Relaxed structures: LiHAlPO5

In LiHAlPO5, one P atom in 4 was replaced by Ge, Sn or Sb. All runs used one cell of 36 atoms, in which the atoms and the lattice relaxed.

LiHAlPO5 (P-1), relaxed in HSE06:
{"group": "P-1", "cell": {"a": 5.034, "b": 5.196, "c": 7.055, "alpha": 106.56, "beta": 109.26, "gamma": 97.89}, "sites": [["Al", "1a", 0, 0, 0], ["Al", "1b", 0, 0, 0.5], ["H", "2i", 0.3389, 0.0688, 0.3452], ["Li", "2i", 0.2501, 0.6083, 0.1827], ["O", "2i", 0.1238, 0.6755, 0.8913], ["O", "2i", 0.1383, 0.9582, 0.2742], ["O", "2i", 0.2626, 0.7932, 0.6066], ["O", "2i", 0.3007, 0.3336, 0.6598], ["O", "2i", 0.3558, 0.2415, 0.0754], ["P", "2i", 0.3258, 0.6422, 0.7669]]}

LiHAlPO5 (P-1), relaxed in r2SCAN+D3(BJ):
{"group": "P-1", "cell": {"a": 5.01, "b": 5.173, "c": 7.004, "alpha": 106.57, "beta": 109.34, "gamma": 97.9}, "sites": [["Al", "1a", 0, 0, 0], ["Al", "1b", 0, 0, 0.5], ["H", "2i", 0.3429, 0.0715, 0.3481], ["Li", "2i", 0.2506, 0.6095, 0.1841], ["O", "2i", 0.119, 0.671, 0.8898], ["O", "2i", 0.1403, 0.9602, 0.275], ["O", "2i", 0.2604, 0.7875, 0.6028], ["O", "2i", 0.3059, 0.3303, 0.6619], ["O", "2i", 0.3563, 0.238, 0.0703], ["P", "2i", 0.3254, 0.6399, 0.7674]]}

Ge substituting for P in LiHAlPO5 (P-1), 1 in 4, spin-polarized, relaxed in HSE06:
36
Lattice="-4.4179 -5.2156 0.0059 2.7499 -2.3672 6.2645 -3.0704 2.7999 6.2605" pbc="T T T"
O 0.021 -0.858 1.744
O -2.159 -2.607 2.074
H -3.589 -5.753 2.182
Al -1.268 -1.32 3.058
O -4.968 -2.449 3.581
O -0.003 -2.563 3.733
H -3.269 -1.886 4.117
O -0.232 -0.009 4.055
O -2.455 -1.523 4.518
P 0.096 -3.665 4.792
Ge -5.053 -3.595 4.854
Li -3.513 0.093 5.129
Li -2.593 -5.058 5.273
O -1.207 -3.771 5.589
O -2.111 1.336 5.666
O 1.242 -3.366 5.755
O -3.686 -3.534 5.862
Al -2.333 -2.394 6.254
Al 2.717 -2.378 6.261
O -6.003 -1.433 6.711
O -0.871 -1.269 6.711
O -3.521 -0.98 6.903
O -2.778 -6.168 6.972
Li -1.993 0.317 7.371
P -4.85 -1.149 7.672
P 0.284 -1.063 7.713
Li -1.394 -4.912 7.834
O -2.26 -3.154 7.979
O -4.462 -4.946 8.399
H -1.505 -2.762 8.444
O -4.766 -2.272 8.707
O 0.34 -2.236 8.702
Al -3.523 -3.545 9.366
H -1.107 0.919 10.342
O -2.625 -2.219 10.421
O -4.775 -3.894 10.809

Ge substituting for P in LiHAlPO5 (P-1), 1 in 4, spin-polarized, relaxed in PBEsol:
36
Lattice="-4.3569 -5.1809 0.0107 2.7412 -2.3821 6.2542 -3.0997 2.8367 6.2746" pbc="T T T"
O 0.06 -0.863 1.726
O -2.094 -2.561 2.114
H -3.533 -5.633 2.213
Al -1.199 -1.239 3.12
O -4.932 -2.349 3.676
O 0.051 -2.554 3.764
H -3.28 -1.897 4.106
O -0.179 -0.001 4.061
O -2.457 -1.518 4.535
Ge -5.04 -3.666 4.816
P 0.094 -3.671 4.825
Li -2.713 -5.081 5.116
Li -3.534 0.074 5.151
O -1.245 -3.798 5.591
O -2.179 1.345 5.66
O 1.203 -3.387 5.844
O -3.725 -3.476 5.933
Al -2.344 -2.356 6.273
Al 2.724 -2.395 6.251
O -5.988 -1.309 6.726
O -0.871 -1.258 6.704
O -3.487 -0.923 6.94
O -2.711 -6.122 6.955
Li -1.997 0.376 7.395
Li -1.254 -4.822 7.515
P -4.829 -1.071 7.713
P 0.294 -1.056 7.702
O -2.227 -3.132 7.997
O -4.403 -4.897 8.405
H -1.436 -2.757 8.46
O -4.763 -2.226 8.732
O 0.326 -2.226 8.713
Al -3.504 -3.508 9.383
H -1.201 0.908 10.337
O -2.624 -2.177 10.436
O -4.781 -3.868 10.806

Ge substituting for P in LiHAlPO5 (P-1), 1 in 4, spin-polarized, relaxed in r2SCAN:
36
Lattice="-4.3946 -5.1763 0.0128 2.7403 -2.3618 6.2475 -3.0984 2.808 6.266" pbc="T T T"
O 0.037 -0.86 1.729
O -2.124 -2.552 2.094
H -3.597 -5.65 2.208
Al -1.227 -1.251 3.1
O -4.991 -2.395 3.665
O 0.006 -2.558 3.752
H -3.252 -1.904 4.11
O -0.205 -0.008 4.062
O -2.458 -1.516 4.533
Ge -5.071 -3.659 4.848
P 0.085 -3.66 4.816
Li -2.705 -5.044 5.128
Li -3.538 0.079 5.148
O -1.236 -3.785 5.598
O -2.162 1.329 5.674
O 1.208 -3.36 5.802
O -3.725 -3.476 5.898
Al 2.716 -2.374 6.246
Al -2.355 -2.359 6.269
O -6.019 -1.349 6.732
O -0.882 -1.262 6.71
O -2.765 -6.11 6.944
O -3.524 -0.94 6.924
Li -2.018 0.347 7.393
Li -1.28 -4.813 7.497
P -4.857 -1.089 7.699
P 0.287 -1.048 7.694
O -2.26 -3.135 7.986
O -4.444 -4.889 8.392
H -1.494 -2.764 8.457
O -4.773 -2.221 8.727
O 0.337 -2.208 8.701
Al -3.538 -3.509 9.368
H -1.162 0.909 10.325
O -2.642 -2.194 10.428
O -4.802 -3.865 10.8

Ge substituting for P in LiHAlPO5 (P-1), 1 in 4, spin-polarized, relaxed in r2SCAN+D3(BJ):
36
Lattice="-4.3779 -5.1659 0.0143 2.7259 -2.3555 6.2059 -3.078 2.793 6.2196" pbc="T T T"
O 0.047 -0.842 1.732
O -2.133 -2.537 2.066
H -3.546 -5.653 2.201
Al -1.233 -1.264 3.075
O -4.956 -2.422 3.59
O 0.006 -2.568 3.71
O -0.198 -0.03 4.049
H -3.261 -1.9 4.069
O -2.46 -1.522 4.493
P 0.085 -3.661 4.785
Ge -5.045 -3.636 4.812
Li -2.681 -5.035 5.114
Li -3.516 0.069 5.105
O -1.237 -3.786 5.556
O -2.152 1.314 5.627
O 1.196 -3.344 5.777
O -3.711 -3.48 5.871
Al -2.343 -2.361 6.219
Al 2.701 -2.362 6.203
O -0.866 -1.267 6.633
O -5.977 -1.367 6.661
O -2.746 -6.087 6.908
O -3.495 -0.937 6.878
Li -1.997 0.336 7.344
Li -1.304 -4.807 7.517
P -4.832 -1.092 7.639
P 0.282 -1.038 7.639
O -2.244 -3.115 7.935
O -4.457 -4.869 8.321
H -1.484 -2.741 8.411
O -4.756 -2.212 8.68
O 0.333 -2.191 8.654
Al -3.518 -3.513 9.301
H -1.156 0.894 10.241
O -2.611 -2.213 10.367
O -4.783 -3.868 10.721

Sn substituting for P in LiHAlPO5 (P-1), 1 in 4, spin-polarized, relaxed in HSE06:
36
Lattice="-4.2888 -5.3571 0.1434 2.715 -2.6362 6.305 -3.1134 2.8253 6.2256" pbc="T T T"
Al -0.063 -0.077 0.038
O -0.024 -1.001 1.762
O -2.028 -2.766 2.204
H -3.64 -5.877 2.409
Al -0.965 -1.65 3.271
O -4.829 -2.406 3.505
O 0.142 -2.986 3.763
H -3.179 -2.02 4.134
O -0.051 -0.345 4.141
Sn -5.272 -4.029 4.435
O -2.365 -1.671 4.564
P 0.075 -3.978 4.934
Li -2.661 -5.583 5.254
Li -3.608 -0.134 5.27
O -1.329 -4.007 5.57
O -2.314 1.243 5.656
O -3.709 -3.635 5.867
O 1.064 -3.563 6.001
Al -2.278 -2.521 6.338
O -0.867 -1.457 6.821
O -5.973 -1.639 6.894
O -3.51 -1.174 6.964
O -2.658 -6.467 7.118
Li -1.973 0.339 7.302
P 0.287 -1.055 7.734
P -4.802 -1.32 7.813
Li -1.309 -5.12 7.968
O -2.193 -3.291 8.054
O -4.351 -4.978 8.304
H -1.491 -2.824 8.526
O -4.648 -2.402 8.879
O 0.373 -1.96 8.988
Al -3.443 -3.769 9.459
H -1.125 0.586 10.288
O -2.632 -2.546 10.661
O -4.679 -4.356 10.907

Sn substituting for P in LiHAlPO5 (P-1), 1 in 4, spin-polarized, relaxed in PBEsol:
36
Lattice="-4.3005 -5.3416 0.1238 2.717 -2.6028 6.2409 -3.1363 2.8508 6.1967" pbc="T T T"
O 0.009 -0.948 1.766
O -2.056 -2.724 2.142
H -3.553 -5.854 2.381
Al -1.023 -1.615 3.219
O -4.831 -2.374 3.472
O 0.139 -2.951 3.692
H -3.262 -2.017 4.067
O -0.086 -0.377 4.154
Sn -5.219 -3.968 4.503
O -2.419 -1.672 4.51
P 0.094 -3.947 4.876
Li -2.693 -5.414 5.235
Li -3.601 -0.129 5.183
O -1.294 -3.996 5.552
O -2.368 1.261 5.639
O -3.715 -3.642 5.822
O 1.087 -3.524 5.952
Al 2.662 -2.642 6.268
Al -2.341 -2.529 6.264
O -0.878 -1.446 6.735
O -5.984 -1.568 6.772
O -3.504 -1.103 6.921
O -2.658 -6.415 7.04
Li -2.029 0.318 7.293
P -4.827 -1.263 7.726
P 0.281 -1.057 7.671
Li -1.316 -5.057 7.827
O -2.222 -3.242 7.999
O -4.382 -4.95 8.23
H -1.504 -2.762 8.472
O -4.72 -2.355 8.809
O 0.364 -1.98 8.924
Al -3.482 -3.713 9.381
H -1.197 0.675 10.207
O -2.628 -2.494 10.561
O -4.726 -4.268 10.8

Sn substituting for P in LiHAlPO5 (P-1), 1 in 4, spin-polarized, relaxed in r2SCAN:
36
Lattice="-4.2976 -5.3488 0.1312 2.7087 -2.609 6.2765 -3.1131 2.8294 6.2144" pbc="T T T"
Al -0.058 -0.068 0.035
O -0.023 -0.976 1.757
O -2.047 -2.736 2.175
H -3.635 -5.858 2.394
Al -0.984 -1.632 3.248
O -4.827 -2.402 3.483
O 0.125 -2.982 3.72
H -3.204 -2.012 4.107
O -0.053 -0.366 4.153
Sn -5.257 -4.02 4.436
O -2.385 -1.668 4.544
P 0.074 -3.961 4.905
Li -2.675 -5.526 5.24
Li -3.597 -0.128 5.239
O -1.324 -3.993 5.562
O -2.313 1.245 5.656
O -3.704 -3.639 5.852
O 1.065 -3.534 5.968
Al -2.293 -2.504 6.314
O -5.974 -1.611 6.845
O -0.872 -1.441 6.786
O -3.509 -1.14 6.944
O -2.667 -6.435 7.077
Li -1.994 0.332 7.307
P 0.282 -1.039 7.702
P -4.812 -1.291 7.778
Li -1.316 -5.083 7.899
O -2.208 -3.257 8.03
O -4.366 -4.946 8.258
H -1.503 -2.795 8.507
O -4.67 -2.372 8.852
O 0.366 -1.945 8.96
Al -3.459 -3.74 9.424
H -1.142 0.626 10.25
O -2.632 -2.53 10.625
O -4.694 -4.32 10.857

Sn substituting for P in LiHAlPO5 (P-1), 1 in 4, spin-polarized, relaxed in r2SCAN+D3(BJ):
36
Lattice="-4.2682 -5.322 0.1297 2.6918 -2.5961 6.2486 -3.1002 2.8233 6.1928" pbc="T T T"
Al -0.061 -0.07 0.035
O -0.013 -0.967 1.751
O -2.044 -2.713 2.159
H -3.59 -5.827 2.385
Al -0.982 -1.609 3.231
O -4.79 -2.383 3.472
O 0.126 -2.965 3.699
H -3.194 -1.996 4.082
O -0.035 -0.357 4.139
Sn -5.223 -3.996 4.426
O -2.375 -1.648 4.52
P 0.066 -3.941 4.886
Li -2.639 -5.515 5.208
Li -3.576 -0.138 5.21
O -1.339 -3.98 5.528
O -2.321 1.234 5.629
O -3.704 -3.609 5.859
O 1.036 -3.507 5.963
Al -2.283 -2.484 6.286
O -0.861 -1.429 6.74
O -5.927 -1.604 6.796
O -3.478 -1.119 6.924
O -2.635 -6.39 7.052
Li -1.991 0.332 7.281
P -4.786 -1.272 7.746
P 0.281 -1.033 7.669
Li -1.308 -5.041 7.86
O -2.19 -3.229 8.002
O -4.351 -4.924 8.239
H -1.482 -2.773 8.481
O -4.652 -2.35 8.824
O 0.363 -1.954 8.919
Al -3.44 -3.716 9.387
H -1.15 0.622 10.202
O -2.618 -2.512 10.59
O -4.675 -4.298 10.812

Sb substituting for P in LiHAlPO5 (P-1), 1 in 4, relaxed in HSE06:
36
Lattice="-4.4219 -5.2492 0.0574 2.7336 -2.4287 6.2823 -3.1196 2.7961 6.2786" pbc="T T T"
O -0.005 -0.914 1.703
O -2.166 -2.598 2.098
H -3.722 -5.723 2.256
Al -1.192 -1.338 3.126
O -4.975 -2.415 3.559
O -0.03 -2.725 3.686
H -3.239 -1.908 4.129
O -0.095 -0.198 4.106
O -2.446 -1.549 4.565
Sb -5.11 -3.807 4.774
P 0.057 -3.743 4.818
Li -2.687 -5.206 5.245
Li -3.644 0.004 5.218
O -1.253 -3.836 5.62
O -2.245 1.273 5.696
O 1.179 -3.391 5.786
O -3.714 -3.549 5.95
Al -2.351 -2.416 6.307
Al 2.664 -2.439 6.303
O -6.074 -1.486 6.81
O -0.915 -1.329 6.824
O -2.819 -6.236 7.035
O -3.59 -1.014 6.951
Li -2.084 0.277 7.491
Li -1.36 -4.899 7.685
P -4.907 -1.167 7.752
P 0.27 -1.073 7.771
O -2.294 -3.176 8.036
O -4.489 -4.957 8.446
H -1.56 -2.771 8.518
O -4.792 -2.269 8.805
O 0.385 -2.172 8.844
Al -3.581 -3.575 9.411
H -1.126 0.818 10.359
O -2.689 -2.33 10.536
O -4.807 -4.023 10.886

Sb substituting for P in LiHAlPO5 (P-1), 1 in 4, relaxed in PBEsol:
36
Lattice="-4.3917 -5.245 0.0559 2.7341 -2.4414 6.266 -3.1261 2.819 6.2681" pbc="T T T"
O 0.015 -0.902 1.706
O -2.157 -2.594 2.084
H -3.662 -5.697 2.271
Al -1.187 -1.334 3.117
O -4.919 -2.377 3.546
O 0.002 -2.719 3.671
H -3.268 -1.916 4.099
O -0.078 -0.202 4.108
O -2.452 -1.554 4.545
Sb -5.098 -3.794 4.762
P 0.062 -3.748 4.814
Li -2.687 -5.22 5.215
Li -3.645 -0.009 5.193
O -1.272 -3.851 5.595
O -2.283 1.268 5.68
O 1.16 -3.392 5.821
O -3.724 -3.549 5.991
Al 2.668 -2.45 6.285
Al -2.346 -2.405 6.289
O -6.036 -1.466 6.75
O -0.896 -1.321 6.775
O -3.551 -0.987 6.947
O -2.76 -6.22 7.025
Li -2.068 0.3 7.493
Li -1.333 -4.879 7.646
P -4.888 -1.147 7.73
P 0.28 -1.07 7.748
O -2.266 -3.154 8.028
O -4.466 -4.947 8.433
H -1.513 -2.743 8.512
O -4.798 -2.259 8.794
O 0.378 -2.183 8.832
Al -3.563 -3.56 9.392
H -1.159 0.804 10.32
O -2.673 -2.318 10.52
O -4.798 -4.02 10.853

Sb substituting for P in LiHAlPO5 (P-1), 1 in 4, relaxed in r2SCAN:
36
Lattice="-4.4156 -5.2444 0.0589 2.7271 -2.4265 6.2603 -3.1221 2.7974 6.2623" pbc="T T T"
O 0.001 -0.903 1.703
O -2.169 -2.583 2.085
H -3.702 -5.713 2.258
Al -1.187 -1.337 3.117
O -4.966 -2.416 3.531
O -0.026 -2.734 3.664
H -3.239 -1.912 4.106
O -0.082 -0.217 4.114
O -2.446 -1.551 4.549
Sb -5.112 -3.81 4.758
P 0.053 -3.747 4.808
Li -2.697 -5.204 5.221
Li -3.641 -0.004 5.197
O -1.267 -3.842 5.599
O -2.26 1.264 5.682
O 1.162 -3.383 5.789
O -3.727 -3.538 5.954
Al -2.355 -2.41 6.288
Al 2.659 -2.435 6.279
O -6.066 -1.479 6.773
O -0.91 -1.333 6.788
O -3.582 -1 6.935
O -2.81 -6.219 7.012
Li -2.081 0.28 7.483
Li -1.364 -4.888 7.657
P -4.907 -1.155 7.727
P 0.268 -1.064 7.743
O -2.297 -3.16 8.018
O -4.5 -4.94 8.412
H -1.563 -2.758 8.508
O -4.8 -2.255 8.789
O 0.388 -2.157 8.83
Al -3.587 -3.568 9.383
H -1.144 0.817 10.317
O -2.688 -2.337 10.515
O -4.814 -4.023 10.848

Sb substituting for P in LiHAlPO5 (P-1), 1 in 4, relaxed in r2SCAN+D3(BJ):
36
Lattice="-4.3942 -5.2261 0.0603 2.7101 -2.4168 6.2273 -3.1091 2.7875 6.2326" pbc="T T T"
O 0.01 -0.894 1.698
O -2.168 -2.564 2.069
H -3.669 -5.69 2.255
Al -1.18 -1.333 3.101
O -4.939 -2.417 3.502
O -0.022 -2.734 3.634
H -3.233 -1.911 4.076
O -0.071 -0.229 4.104
O -2.442 -1.549 4.522
Sb -5.094 -3.804 4.732
P 0.048 -3.739 4.786
Li -2.688 -5.189 5.193
Li -3.623 -0.015 5.169
O -1.276 -3.837 5.565
O -2.261 1.25 5.65
O 1.141 -3.364 5.777
O -3.726 -3.521 5.941
Al 2.643 -2.425 6.245
Al -2.349 -2.4 6.256
O -6.032 -1.476 6.725
O -0.903 -1.331 6.744
O -3.559 -0.988 6.907
O -2.79 -6.186 6.981
Li -2.072 0.282 7.452
Li -1.366 -4.863 7.62
P -4.886 -1.145 7.688
P 0.265 -1.053 7.703
O -2.284 -3.141 7.983
O -4.494 -4.913 8.367
H -1.552 -2.74 8.475
O -4.787 -2.239 8.756
O 0.387 -2.138 8.799
Al -3.575 -3.554 9.337
H -1.153 0.812 10.258
O -2.669 -2.337 10.471
O -4.801 -4.012 10.792
